Relaxed structures: Nb2SSe3

In Nb2SSe3, one S atom in 4 was replaced by N, P or As. All runs used one cell of 24 atoms, in which the atoms and the lattice relaxed.

N substituting for S in Nb2SSe3 (P3m1), 1 in 4, relaxed in PBE+D3(BJ) (VASP):
{"group": "P3m1", "cell": {"a": 6.76, "c": 12.369}, "sites": [["N", "1a", 0, 0, 0.1724], ["Nb", "1a", 0, 0, 0.7539], ["Nb", "1b", "1/3", "2/3", 0.2395], ["Nb", "3d", 0.0002, 0.5001, 0.752], ["Nb", "3d", 0.3206, 0.1603, 0.2332], ["S", "3d", 0.003, 0.5015, 0.1157], ["Se", "1a", 0, 0, 0.3889], ["Se", "1b", "1/3", "2/3", 0.6145], ["Se", "1b", "1/3", "2/3", 0.8891], ["Se", "3d", 0.3319, 0.166, 0.6154], ["Se", "3d", 0.3341, 0.1671, 0.8898], ["Se", "3d", 0.502, 0.0041, 0.3744]]}

P substituting for S in Nb2SSe3 (P3m1), 1 in 4, relaxed in PBE+D3(BJ) (VASP):
{"group": "P3m1", "cell": {"a": 6.845, "c": 12.302}, "sites": [["Nb", "1a", 0, 0, 0.7547], ["Nb", "1b", "1/3", "2/3", 0.2411], ["Nb", "3d", 0.3573, 0.1786, 0.238], ["Nb", "3d", 0.5021, 0.0043, 0.7537], ["P", "1a", 0, 0, 0.1394], ["S", "3d", 0.0058, 0.5029, 0.1164], ["Se", "1a", 0, 0, 0.3672], ["Se", "1b", "1/3", "2/3", 0.6188], ["Se", "1b", "1/3", "2/3", 0.8882], ["Se", "3d", 0.0018, 0.5009, 0.3813], ["Se", "3d", 0.3314, 0.1657, 0.6164], ["Se", "3d", 0.3328, 0.1664, 0.891]]}

As substituting for S in Nb2SSe3 (P3m1), 1 in 4, relaxed in PBE+D3(BJ) (VASP):
{"group": "P3m1", "cell": {"a": 6.842, "c": 12.307}, "sites": [["As", "1a", 0, 0, 0.1201], ["Nb", "1a", 0, 0, 0.7531], ["Nb", "1b", "1/3", "2/3", 0.2424], ["Nb", "3d", 0.3553, 0.1777, 0.2386], ["Nb", "3d", 0.5003, 0.0005, 0.7551], ["S", "3d", 0.0052, 0.5026, 0.118], ["Se", "1a", 0, 0, 0.3676], ["Se", "1b", "1/3", "2/3", 0.6186], ["Se", "1b", "1/3", "2/3", 0.8909], ["Se", "3d", 0.0015, 0.5008, 0.3822], ["Se", "3d", 0.3315, 0.1657, 0.891], ["Se", "3d", 0.3333, 0.1667, 0.6174]]}
